Relaxed structures: Ti2NbIn

One point defect at a time was put into Ti2NbIn: Ti vacancy; In-on-Nb antisite. The perfect cell has 32 atoms. Its lattice was held, and the atoms relaxed.

Ti2NbIn (P4/mmm), relaxed in PBEsol:
{"group": "P4/mmm", "cell": {"a": 3.332, "c": 6.394}, "sites": [["In", "1d", 0.5, 0.5, 0.5], ["Nb", "1c", 0.5, 0.5, 0], ["Ti", "2g", 0, 0, 0.2269]]}

Ti2NbIn (P4/mmm), relaxed in r2SCAN+D3(BJ)-ATM+SOC:
{"group": "P4/mmm", "cell": {"a": 3.348, "c": 6.444}, "sites": [["In", "1d", 0.5, 0.5, 0.5], ["Nb", "1c", 0.5, 0.5, 0], ["Ti", "2g", 0, 0, 0.2278]]}

A neutral Ti vacancy in Ti2NbIn (P4/mmm), 32-atom cell, relaxed in r2SCAN:
{"group": "I4mm", "cell": {"a": 9.505, "c": 12.959}, "sites": [["In", "8d", 0, 0.2406, 0.2459], ["In", "8d", 0, 0.2528, 0.7509], ["Nb", "8d", 0, 0.2462, 0.0005], ["Nb", "8d", 0, 0.2512, 0.5009], ["Ti", "2a", 0, 0, 0.3957], ["Ti", "2a", 0, 0, 0.6177], ["Ti", "2a", 0, 0, 0.879], ["Ti", "4b", 0, 0.5, 0.11], ["Ti", "4b", 0, 0.5, 0.3857], ["Ti", "8c", 0.246, 0.246, 0.6154], ["Ti", "8c", 0.2492, 0.2492, 0.8871]]}

A neutral Ti vacancy in Ti2NbIn (P4/mmm), 32-atom cell, relaxed in PBEsol:
{"group": "I4mm", "cell": {"a": 9.423, "c": 12.787}, "sites": [["In", "8d", 0, 0.2397, 0.2458], ["In", "8d", 0, 0.251, 0.751], ["Nb", "8d", 0, 0.2493, 0.0006], ["Nb", "8d", 0, 0.2508, 0.5005], ["Ti", "2a", 0, 0, 0.3951], ["Ti", "2a", 0, 0, 0.6167], ["Ti", "2a", 0, 0, 0.8839], ["Ti", "4b", 0, 0.5, 0.1104], ["Ti", "4b", 0, 0.5, 0.3853], ["Ti", "8c", 0.2468, 0.2468, 0.615], ["Ti", "8c", 0.2493, 0.2493, 0.8871]]}

A neutral Ti vacancy in Ti2NbIn (P4/mmm), 32-atom cell, relaxed in r2SCAN+D3(BJ)-ATM+SOC:
{"group": "I4mm", "cell": {"a": 9.469, "c": 12.888}, "sites": [["In", "8d", 0, 0.24, 0.2458], ["In", "8d", 0, 0.2529, 0.751], ["Nb", "8d", 0, 0.2452, 0.0008], ["Nb", "8d", 0, 0.2515, 0.5008], ["Ti", "2a", 0, 0, 0.3956], ["Ti", "2a", 0, 0, 0.6181], ["Ti", "2a", 0, 0, 0.8783], ["Ti", "4b", 0, 0.5, 0.1104], ["Ti", "4b", 0, 0.5, 0.3853], ["Ti", "8c", 0.2459, 0.2459, 0.6158], ["Ti", "8c", 0.2493, 0.2493, 0.8866]]}

A neutral In-on-Nb antisite in Ti2NbIn (P4/mmm), 32-atom cell, relaxed in r2SCAN:
{"group": "I4/mmm", "cell": {"a": 9.505, "c": 12.959}, "sites": [["In", "2a", 0, 0, 0], ["In", "4d", 0, 0.5, 0.25], ["In", "4e", 0, 0, 0.2545], ["In", "8f", 0.25, 0.25, 0.25], ["Nb", "2b", 0, 0, 0.5], ["Nb", "4c", 0, 0.5, 0], ["Nb", "8h", 0.249, 0.249, 0], ["Ti", "16n", 0, 0.2511, 0.3876], ["Ti", "16n", 0, 0.2555, 0.1168]]}

A neutral In-on-Nb antisite in Ti2NbIn (P4/mmm), 32-atom cell, relaxed in PBEsol:
{"group": "I4/mmm", "cell": {"a": 9.423, "c": 12.787}, "sites": [["In", "2a", 0, 0, 0], ["In", "4d", 0, 0.5, 0.25], ["In", "4e", 0, 0, 0.2537], ["In", "8f", 0.25, 0.25, 0.25], ["Nb", "2b", 0, 0, 0.5], ["Nb", "4c", 0, 0.5, 0], ["Nb", "8h", 0.2491, 0.2491, 0], ["Ti", "16n", 0, 0.2509, 0.3876], ["Ti", "16n", 0, 0.2563, 0.1165]]}

A neutral In-on-Nb antisite in Ti2NbIn (P4/mmm), 32-atom cell, relaxed in r2SCAN+D3(BJ)-ATM+SOC:
{"group": "I4/mmm", "cell": {"a": 9.469, "c": 12.888}, "sites": [["In", "2a", 0, 0, 0], ["In", "4d", 0, 0.5, 0.25], ["In", "4e", 0, 0, 0.2544], ["In", "8f", 0.25, 0.25, 0.25], ["Nb", "2b", 0, 0, 0.5], ["Nb", "4c", 0, 0.5, 0], ["Nb", "8h", 0.249, 0.249, 0], ["Ti", "16n", 0, 0.2511, 0.3872], ["Ti", "16n", 0, 0.2553, 0.1172]]}
